Relaxed structures: Ba6IrPt

Films of Ba6IrPt with (11-20) faces were cut to different thicknesses. Each has the bulk's composition, and bare surfaces. The in-plane lattice was held at the bulk's, and all atoms relaxed.

Ba6IrPt (R-3), relaxed in PBEsol:
{"group": "R-3", "cell": {"a": 7.619, "c": 21.652}, "sites": [["Ba", "18f", 0.0053, 0.6532, 0.7485], ["Ir", "3a", 0, 0, 0], ["Pt", "3b", 0, 0, 0.5]]}

The (11-20) surface of Ba6IrPt (R-3), 7.6 Å film, relaxed in r2SCAN:
16
Lattice="11.6597 0.0065 0 -1.1998 8.5733 0 0 0 19.5324" pbc="T T F"
Ba 4.82 1.816 6.596
Ba 0.099 6.947 6.637
Ba 8.093 4.441 6.879
Pt 11.012 4.526 8.03
Ir 5.377 3.993 8.19
Ba 10.534 1.488 8.885
Ba 2.371 4.174 8.93
Ba 5.531 6.988 8.918
Ba 2.859 0.116 10.603
Ba 6.355 2.808 10.648
Ba 10.158 5.881 10.614
Ir 11.513 0.303 11.342
Pt 4.678 8.344 11.502
Ba 7.597 8.429 12.654
Ba 0.41 2.474 12.936
Ba 3.931 5.916 12.896

The (11-20) surface of Ba6IrPt (R-3), 7.6 Å film, relaxed in PBEsol:
16
Lattice="11.3795 -0.0004 0 -1.1759 8.37 0 0 0 19.5324" pbc="T T F"
Ba 4.694 1.722 6.686
Ba 0.118 6.803 6.693
Ba 7.893 4.34 6.878
Pt 10.749 4.388 8.032
Ir 5.255 3.925 8.226
Ba 10.248 1.426 8.886
Ba 2.314 4.089 8.992
Ba 5.442 6.85 8.971
Ba 2.788 0.095 10.54
Ba 6.233 2.759 10.646
Ba 9.863 5.704 10.562
Ir 11.226 0.259 11.307
Pt 4.557 8.166 11.5
Ba 7.413 8.214 12.655
Ba 0.408 2.463 12.846
Ba 3.808 5.752 12.84

The (11-20) surface of Ba6IrPt (R-3), 11.4 Å film, relaxed in r2SCAN:
24
Lattice="11.6597 0.0065 0 -1.1998 8.5733 0 0 0 23.3422" pbc="T T F"
Ba 4.6 1.951 6.487
Ba 0.065 6.786 6.487
Ba 8.088 4.318 6.759
Ir 5.319 4.126 8.045
Pt 11.03 4.388 7.962
Ba 5.544 7.106 8.92
Ba 10.715 1.394 9.029
Ba 2.373 4.29 8.951
Ba 6.336 2.823 10.415
Ba 9.983 5.844 10.442
Ba 2.869 0.026 10.641
Ir 0 0 11.671
Pt 5.83 0.003 11.671
Ba 7.591 8.554 12.701
Ba 0.477 2.736 12.9
Ba 4.124 5.757 12.927
Ba -0.255 7.185 14.313
Ba 4.916 1.473 14.423
Ba 8.086 4.29 14.392
Ir 5.141 4.454 15.297
Pt -0.57 4.191 15.38
Ba 2.372 4.262 16.583
Ba 10.395 1.794 16.855
Ba 5.86 6.629 16.855

The (11-20) surface of Ba6IrPt (R-3), 11.4 Å film, relaxed in PBEsol:
24
Lattice="11.3795 -0.0004 0 -1.1759 8.37 0 0 0 23.3422" pbc="T T F"
Ba 4.469 1.851 6.612
Ba 0.07 6.67 6.62
Ba 7.886 4.219 6.809
Pt 10.75 4.27 8.029
Ir 5.188 4.048 8.123
Ba 2.307 4.195 9.049
Ba 5.445 6.961 8.993
Ba 10.41 1.345 9.093
Ba 6.212 2.773 10.455
Ba 9.707 5.672 10.473
Ba 2.803 0.029 10.597
Ir 0 0 11.671
Pt 5.69 0 11.671
Ba 7.401 8.341 12.745
Ba 0.496 2.698 12.869
Ba 3.991 5.597 12.887
Ba -0.207 7.025 14.249
Ba 4.759 1.408 14.35
Ba 7.897 4.174 14.293
Ir 5.016 4.322 15.22
Pt -0.546 4.1 15.313
Ba 2.317 4.151 16.533
Ba 10.133 1.7 16.722
Ba 5.734 6.518 16.73
